Crystal record: ZrReCo (Amm2)

The starting structure is Materials Project mp-1215322.

VASP relaxed the atoms and the lattice in PBE, with PBE PAW potentials (Co, Zr_sv, Re), a 520 eV cutoff, Gaussian smearing of 0.1 eV and 3×6×6 k-points along the computed cell's own vectors. The spins are collinear and spin–orbit coupling is left out, so no moment has an orbital part. An atom's moment is the part within a sphere round it, so the atoms' moments needn't add up to the cell's.

Computing times, on virtual CPUs of a shared Intel Xeon server
Method | k-points | Work | Runs | Total CPU time
PBE (VASP) | 3×6×6 | 1 cell of 12 atoms, relaxed | 7 | 24 h
A total includes any relaxation, mostly from another method's geometry, and further runs for band edges, spin states, other properties or references, whose cells and meshes can differ.

The PBE formation energy is against the pure elements, each relaxed by the same method, and has no fitted corrections. In a test on known compounds, such values lay typically 0.05 eV per atom from measured enthalpies, and over 0.18 in one case of ten. It doesn't show whether the crystal is stable against other compounds.

The crystal is orthorhombic (Amm2). Its 12-atom cell in extended XYZ format, in Å:
12
Lattice="8.384 0 0 0 2.5545 4.4053 0 -2.5545 4.4053" pbc="T T T"
Co 2.191 0 8.81
Co 6.193 0 8.81
Co 4.192 1.269 5.214
Co 4.192 -1.269 5.214
Zr 2.688 0 2.908
Zr 1.615 0 5.842
Zr 6.769 0 5.842
Zr 5.696 0 2.908
Re 4.192 0 7.36
Re 0 -1.269 3.647
Re 0 1.269 3.647
Re 0 0 1.472

Spin moments in μB, in the same order of atoms:
PBE: 0.00 0.00 0.00 0.00 0.00 0.00 0.00 0.00 0.00 0.00 0.00 0.00

Net spin moment of the 12-atom cell: PBE gives 0.00 μB
Formation energy: PBE gives −0.323 eV/atom
Volume: PBE gives 15.72 Å³ per atom

In PBE the state given has no atom with a moment of 0.1 μB or more, and no gap or one of under 0.1 eV. Its spins started with sizes of 2.5 μB on Co. The crystal was first relaxed from a start with parallel spins, and two other patterns of signs were then tried at that geometry. Both ended with much the same moments as the first. An order that wasn't tried may lie lower. The relaxation kept the symmetry of the atoms and their starting spins. Any distortions of under 0.02 Å were then averaged out.